Relaxed structures: Pb8SSe6Te

In Pb8SSe6Te, one Se atom in 12 (site 2 of 2) was replaced by P, Cl or Sb. All runs used one cell of 32 atoms, in which the atoms and the lattice relaxed.

Pb8SSe6Te (Cmmm), relaxed in r2SCAN+rVV10:
{"group": "Cmmm", "cell": {"a": 8.706, "b": 24.644, "c": 4.354}, "sites": [["Pb", "4f", 0.25, 0.25, 0.5], ["Pb", "4h", 0.2311, 0.5, 0.5], ["Pb", "4i", 0, 0.1285, 0], ["Pb", "4i", 0, 0.3768, 0], ["S", "2b", 0, 0.5, 0], ["Se", "4i", 0, 0.2532, 0], ["Se", "8q", 0.2499, 0.3748, 0.5], ["Te", "2a", 0, 0, 0]]}

Pb8SSe6Te (Cmmm), relaxed in HSE06:
{"group": "Cmmm", "cell": {"a": 8.752, "b": 24.771, "c": 4.374}, "sites": [["Pb", "4f", 0.25, 0.25, 0.5], ["Pb", "4h", 0.2311, 0.5, 0.5], ["Pb", "4i", 0, 0.1282, 0], ["Pb", "4i", 0, 0.3765, 0], ["S", "2b", 0, 0.5, 0], ["Se", "4i", 0, 0.253, 0], ["Se", "8q", 0.2499, 0.3748, 0.5], ["Te", "2a", 0, 0, 0]]}

P substituting for Se (site 2 of 2) in Pb8SSe6Te (Cmmm), 1 in 12, relaxed in r2SCAN:
32
Lattice="0 0 -8.7064 -8.704 0 0 -4.352 12.3956 0" pbc="T T T"
Pb -10.807 6.198 -6.608
Pb -6.601 6.198 -6.608
Se -6.528 3.103 -6.529
Se -2.176 3.103 -6.529
Se -10.877 9.296 -6.529
Se -6.531 9.296 -6.529
Pb -10.708 12.393 -6.541
Pb -6.7 12.393 -6.541
Pb -8.704 3.168 -4.353
Pb -4.352 3.168 -4.353
Se -4.352 6.127 -4.353
Se -8.704 6.259 -4.353
Pb -4.352 9.145 -4.353
Pb -8.704 9.347 -4.353
S -8.704 12.361 -4.353
Te -4.352 12.38 -4.353
Se -6.528 3.103 -2.178
Se -2.176 3.103 -2.178
Se -10.877 9.296 -2.177
Se -6.531 9.296 -2.177
Pb -10.708 12.393 -2.165
Pb -6.7 12.393 -2.165
Pb -10.807 6.198 -2.099
Pb -6.601 6.198 -2.099
Te -8.704 0.021 0
S -4.352 0.09 0
Pb -4.352 3.045 0
Pb -8.704 3.319 0
P -8.704 6.24 0
Se -4.352 6.156 0
Pb -8.704 9.09 0
Pb -4.352 9.244 0

P substituting for Se (site 2 of 2) in Pb8SSe6Te (Cmmm), 1 in 12, relaxed in PBEsol:
32
Lattice="0 0 -8.6065 -8.5924 0 0 -4.2962 12.2249 0" pbc="T T T"
Se -6.446 3.055 -6.455
Se -2.146 3.055 -6.455
Pb -10.672 6.114 -6.528
Pb -6.513 6.114 -6.528
Se -10.74 9.172 -6.454
Se -6.445 9.172 -6.454
Pb -10.571 12.223 -6.466
Pb -6.614 12.223 -6.466
Pb -8.592 3.129 -4.303
Pb -4.296 3.081 -4.303
Se -4.296 6.038 -4.303
Se -8.592 6.186 -4.303
Pb -4.296 9.015 -4.303
Pb -8.592 9.221 -4.303
S -8.592 12.218 -4.303
Te -4.296 12.209 -4.303
Se -6.446 3.055 -2.151
Se -2.146 3.055 -2.151
Se -10.74 9.172 -2.152
Se -6.445 9.172 -2.152
Pb -10.672 6.114 -2.078
Pb -6.513 6.114 -2.078
Pb -10.571 12.223 -2.141
Pb -6.614 12.223 -2.141
Te -8.592 0.031 0
S -4.296 0.042 0
Pb -4.296 2.998 0
Pb -8.592 3.28 0
Se -4.296 6.056 0
P -8.592 6.163 0
Pb -8.592 9.011 0
Pb -4.296 9.115 0

P substituting for Se (site 2 of 2) in Pb8SSe6Te (Cmmm), 1 in 12, relaxed in r2SCAN+rVV10:
32
Lattice="0 0 -8.659 -8.6485 0 0 -4.3243 12.3123 0" pbc="T T T"
Pb -10.74 6.157 -6.57
Pb -6.557 6.157 -6.57
Se -6.487 3.081 -6.494
Se -2.161 3.081 -6.494
Se -10.809 9.236 -6.493
Se -6.488 9.236 -6.493
Pb -10.641 12.309 -6.505
Pb -6.656 12.309 -6.505
Pb -8.649 3.147 -4.329
Pb -4.324 3.121 -4.329
Se -4.324 6.086 -4.329
Se -8.649 6.228 -4.329
Pb -4.324 9.078 -4.329
Pb -8.649 9.28 -4.329
S -8.649 12.299 -4.329
Te -4.324 12.299 -4.329
Se -6.487 3.081 -2.165
Se -2.161 3.081 -2.165
Se -10.809 9.236 -2.166
Se -6.488 9.236 -2.166
Pb -10.641 12.309 -2.154
Pb -6.656 12.309 -2.154
Pb -10.74 6.157 -2.089
Pb -6.557 6.157 -2.089
Te -8.649 0.024 0
S -4.324 0.063 0
Pb -4.324 3.023 0
Pb -8.649 3.3 0
Se -4.324 6.105 0
P -8.649 6.204 0
Pb -8.649 9.056 0
Pb -4.324 9.18 0

P substituting for Se (site 2 of 2) in Pb8SSe6Te (Cmmm), 1 in 12, relaxed in HSE06:
32
Lattice="0 0 -8.692 -8.7038 0 0 -4.3519 12.361 0" pbc="T T T"
Pb -10.806 6.179 -6.598
Pb -6.602 6.179 -6.598
Se -6.529 3.105 -6.518
Se -2.175 3.105 -6.518
Se -10.878 9.264 -6.518
Se -6.53 9.264 -6.518
Pb -10.711 12.356 -6.53
Pb -6.697 12.356 -6.53
Pb -8.704 3.148 -4.346
Pb -4.352 3.147 -4.346
Se -4.352 6.11 -4.346
Se -8.704 6.244 -4.346
Pb -4.352 9.121 -4.346
Pb -8.704 9.327 -4.346
S -8.704 12.34 -4.346
Te -4.352 12.343 -4.346
Se -6.529 3.105 -2.174
Se -2.175 3.105 -2.174
Se -10.878 9.264 -2.174
Se -6.53 9.264 -2.174
Pb -10.711 12.356 -2.162
Pb -6.697 12.356 -2.162
Pb -10.806 6.179 -2.094
Pb -6.602 6.179 -2.094
Te -8.704 0.029 0
S -4.352 0.089 0
Pb -4.352 3.024 0
Pb -8.704 3.3 0
Se -4.352 6.143 0
P -8.704 6.222 0
Pb -8.704 9.073 0
Pb -4.352 9.223 0

Cl substituting for Se (site 2 of 2) in Pb8SSe6Te (Cmmm), 1 in 12, relaxed in r2SCAN:
32
Lattice="0 0 -8.7745 -8.7731 0 0 -4.3865 12.4075 0" pbc="T T T"
Se -6.576 3.115 -6.581
Se -2.198 3.115 -6.581
Se -10.965 9.304 -6.584
Se -6.581 9.304 -6.584
Pb -10.804 12.397 -6.568
Pb -6.742 12.397 -6.568
Pb -6.526 6.191 -6.52
Pb -2.247 6.191 -6.52
Te -8.773 0.023 -4.387
S -4.387 0.008 -4.387
Pb -4.387 2.965 -4.387
Pb -8.773 3.208 -4.387
Se -4.387 6.133 -4.387
Se -8.773 6.287 -4.387
Pb -8.773 9.333 -4.387
Pb -4.387 9.289 -4.387
Pb -6.526 6.191 -2.254
Pb -2.247 6.191 -2.254
Se -6.576 3.115 -2.193
Se -2.198 3.115 -2.193
Se -10.965 9.304 -2.191
Se -6.581 9.304 -2.191
Pb -10.804 12.397 -2.206
Pb -6.742 12.397 -2.206
Te -8.773 0.011 0
Pb -8.773 3.09 0
Pb -4.387 3.092 0
Se -4.387 6.124 0
Cl -8.773 6.295 0
Pb -4.387 9.195 0
Pb -8.773 9.5 0
S -8.773 12.349 0

Cl substituting for Se (site 2 of 2) in Pb8SSe6Te (Cmmm), 1 in 12, relaxed in PBEsol:
32
Lattice="0 0 -8.6627 -8.6611 0 0 -4.3305 12.2495 0" pbc="T T T"
Pb -6.333 0 -6.485
Pb -2.328 0 -6.485
Se -6.494 3.063 -6.497
Se -2.167 3.063 -6.497
Se -10.827 9.177 -6.501
Se -6.496 9.177 -6.501
Pb -6.45 6.122 -6.446
Pb -2.211 6.122 -6.446
Te -8.661 0.018 -4.331
Pb -4.331 2.936 -4.331
Pb -8.661 3.172 -4.331
Se -4.331 6.042 -4.331
Se -8.661 6.207 -4.331
Pb -8.661 9.238 -4.331
Pb -4.331 9.157 -4.331
S -8.661 12.244 -4.331
Pb -6.333 0 -2.178
Pb -2.328 0 -2.178
Se -6.494 3.063 -2.166
Se -2.167 3.063 -2.166
Pb -6.45 6.122 -2.217
Pb -2.211 6.122 -2.217
Se -10.827 9.177 -2.162
Se -6.496 9.177 -2.162
Te -8.661 0.006 0
Pb -4.331 3.026 0
Pb -8.661 3.065 0
Se -4.331 6.041 0
Cl -8.661 6.227 0
Pb -4.331 9.074 0
Pb -8.661 9.377 0
S -8.661 12.216 0

Cl substituting for Se (site 2 of 2) in Pb8SSe6Te (Cmmm), 1 in 12, relaxed in r2SCAN+rVV10:
32
Lattice="0 0 -8.7208 -8.7171 0 0 -4.3586 12.3261 0" pbc="T T T"
Se -6.535 3.089 -6.541
Se -2.183 3.089 -6.541
Pb -6.489 6.155 -6.486
Pb -2.228 6.155 -6.486
Se -10.896 9.239 -6.544
Se -6.538 9.239 -6.544
Pb -10.735 12.321 -6.529
Pb -6.7 12.321 -6.529
Te -8.717 0.019 -4.36
S -4.359 0 -4.36
Pb -4.359 2.952 -4.36
Pb -8.717 3.189 -4.36
Se -4.359 6.084 -4.36
Se -8.717 6.246 -4.36
Pb -4.359 9.219 -4.36
Pb -8.717 9.284 -4.36
Se -6.535 3.089 -2.18
Se -2.183 3.089 -2.18
Pb -6.489 6.155 -2.235
Pb -2.228 6.155 -2.235
Se -10.896 9.239 -2.177
Se -6.538 9.239 -2.177
Pb -10.735 12.321 -2.192
Pb -6.7 12.321 -2.192
Te -8.717 0.013 0
Pb -8.717 3.083 0
Pb -4.359 3.055 0
Se -4.359 6.08 0
Cl -8.717 6.266 0
Pb -4.359 9.134 0
Pb -8.717 9.431 0
S -8.717 12.278 0

Cl substituting for Se (site 2 of 2) in Pb8SSe6Te (Cmmm), 1 in 12, relaxed in HSE06:
32
Lattice="0 0 -8.7471 -8.7773 0 0 -4.3886 12.4051 0" pbc="T T T"
Se -6.579 3.111 -6.56
Se -2.199 3.111 -6.56
Se -10.972 9.3 -6.562
Se -6.583 9.3 -6.562
Pb -6.531 6.196 -6.5
Pb -2.246 6.196 -6.5
Pb -10.811 12.399 -6.547
Pb -6.743 12.399 -6.547
Te -8.777 0.022 -4.374
S -4.389 0.002 -4.374
Pb -4.389 2.976 -4.374
Pb -8.777 3.203 -4.374
Se -4.389 6.128 -4.374
Se -8.777 6.28 -4.374
Pb -8.777 9.328 -4.374
Pb -4.389 9.283 -4.374
Se -6.579 3.111 -2.187
Se -2.199 3.111 -2.187
Pb -6.531 6.196 -2.247
Pb -2.246 6.196 -2.247
Se -10.972 9.3 -2.185
Se -6.583 9.3 -2.185
Pb -10.811 12.399 -2.2
Pb -6.743 12.399 -2.2
Te 0 0.002 0
Pb -8.777 3.081 0
Pb -4.389 3.1 0
Se -4.389 6.123 0
Cl -8.777 6.29 0
Pb -4.389 9.194 0
Pb -8.777 9.5 0
S -8.777 12.349 0

Sb substituting for Se (site 2 of 2) in Pb8SSe6Te (Cmmm), 1 in 12, spin-polarized, relaxed in r2SCAN:
32
Lattice="0 0 -8.752 -8.7604 0 0 -4.3802 12.4507 0" pbc="T T T"
Se -6.567 3.112 -6.558
Se -2.193 3.112 -6.558
Se -10.95 9.346 -6.556
Se -6.571 9.346 -6.556
Pb -10.784 12.449 -6.569
Pb -6.737 12.449 -6.569
Pb -6.546 6.216 -6.549
Pb -2.214 6.216 -6.549
Te -8.76 0.014 -4.376
S -4.38 0.015 -4.376
Pb -4.38 3.037 -4.376
Pb -8.76 3.203 -4.376
Se -4.38 6.157 -4.376
Se -8.76 6.304 -4.376
Pb -4.38 9.284 -4.376
Pb -8.76 9.353 -4.376
Se -6.567 3.112 -2.194
Se -2.193 3.112 -2.194
Pb -6.546 6.216 -2.203
Pb -2.214 6.216 -2.203
Se -10.95 9.346 -2.196
Se -6.571 9.346 -2.196
Pb -10.784 12.449 -2.183
Pb -6.737 12.449 -2.183
S -4.38 0.107 0
Pb -8.76 3.149 0
Pb -4.38 3.067 0
Se -4.38 6.167 0
Sb -8.76 6.287 0
Pb -4.38 9.238 0
Pb -8.76 9.39 0
Te -4.38 12.398 0

Sb substituting for Se (site 2 of 2) in Pb8SSe6Te (Cmmm), 1 in 12, spin-polarized, relaxed in PBEsol:
32
Lattice="0 0 -8.6445 -8.6527 0 0 -4.3264 12.2861 0" pbc="T T T"
Se -6.489 3.069 -6.478
Se -2.164 3.069 -6.478
Pb -6.466 6.132 -6.465
Pb -2.187 6.132 -6.465
Se -10.816 9.227 -6.477
Se -6.489 9.227 -6.477
Pb -10.651 12.281 -6.487
Pb -6.654 12.281 -6.487
Te -8.653 0.011 -4.322
S -4.326 0.005 -4.322
Pb -4.326 2.999 -4.322
Pb -8.653 3.172 -4.322
Se -4.326 6.067 -4.322
Se -8.653 6.221 -4.322
Pb -8.653 9.247 -4.322
Pb -4.326 9.151 -4.322
Se -6.489 3.069 -2.166
Se -2.164 3.069 -2.166
Pb -6.466 6.132 -2.18
Pb -2.187 6.132 -2.18
Se -10.816 9.227 -2.167
Se -6.489 9.227 -2.167
Pb -10.651 12.281 -2.158
Pb -6.654 12.281 -2.158
S -4.326 0.079 0
Pb -4.326 3.03 0
Pb -8.653 3.114 0
Se -4.326 6.072 0
Sb -8.653 6.215 0
Pb -4.326 9.107 0
Pb -8.653 9.302 0
Te -4.326 12.235 0

Sb substituting for Se (site 2 of 2) in Pb8SSe6Te (Cmmm), 1 in 12, spin-polarized, relaxed in r2SCAN+rVV10:
32
Lattice="0 0 -8.7009 -8.7074 0 0 -4.3537 12.3709 0" pbc="T T T"
Se -6.528 3.092 -6.52
Se -2.179 3.092 -6.52
Pb -6.507 6.175 -6.51
Pb -2.2 6.175 -6.51
Se -10.885 9.288 -6.518
Se -6.53 9.288 -6.518
Pb -10.719 12.367 -6.53
Pb -6.695 12.367 -6.53
Te -8.707 0.014 -4.35
S -4.354 0.014 -4.35
Pb -4.354 3.015 -4.35
Pb -8.707 3.186 -4.35
Se -4.354 6.115 -4.35
Se -8.707 6.267 -4.35
Pb -4.354 9.216 -4.35
Pb -8.707 9.299 -4.35
Se -6.528 3.092 -2.181
Se -2.179 3.092 -2.181
Pb -6.507 6.175 -2.191
Pb -2.2 6.175 -2.191
Se -10.885 9.288 -2.183
Se -6.53 9.288 -2.183
Pb -10.719 12.367 -2.171
Pb -6.695 12.367 -2.171
S -4.354 0.098 0
Pb -4.354 3.049 0
Pb -8.707 3.133 0
Se -4.354 6.121 0
Sb -8.707 6.252 0
Pb -4.354 9.174 0
Pb -8.707 9.344 0
Te -4.354 12.318 0

Sb substituting for Se (site 2 of 2) in Pb8SSe6Te (Cmmm), 1 in 12, spin-polarized, relaxed in HSE06:
32
Lattice="0 0 -8.7382 -8.7514 0 0 -4.3757 12.4292 0" pbc="T T T"
Pb -10.777 12.407 -6.556
Pb -6.726 12.407 -6.556
Se -6.562 3.125 -6.548
Se -2.189 3.125 -6.548
Pb -6.54 6.182 -6.543
Pb -2.211 6.182 -6.543
Se -10.94 9.337 -6.547
Se -6.563 9.337 -6.547
Te -8.751 0.022 -4.369
S -4.376 0.033 -4.369
Pb -4.376 3.018 -4.369
Pb -8.751 3.19 -4.369
Se -4.376 6.153 -4.369
Se -8.751 6.298 -4.369
Pb -8.751 9.317 -4.369
Pb -4.376 9.264 -4.369
Se -6.562 3.125 -2.191
Se -2.189 3.125 -2.191
Pb -6.54 6.182 -2.196
Pb -2.211 6.182 -2.196
Se -10.94 9.337 -2.191
Se -6.563 9.337 -2.191
Pb -10.777 12.407 -2.183
Pb -6.726 12.407 -2.183
S -4.376 0.114 0
Pb -4.376 3.048 0
Pb -8.751 3.151 0
Se -4.376 6.166 0
Sb -8.751 6.3 0
Pb -4.376 9.222 0
Pb -8.751 9.398 0
Te -4.376 12.398 0
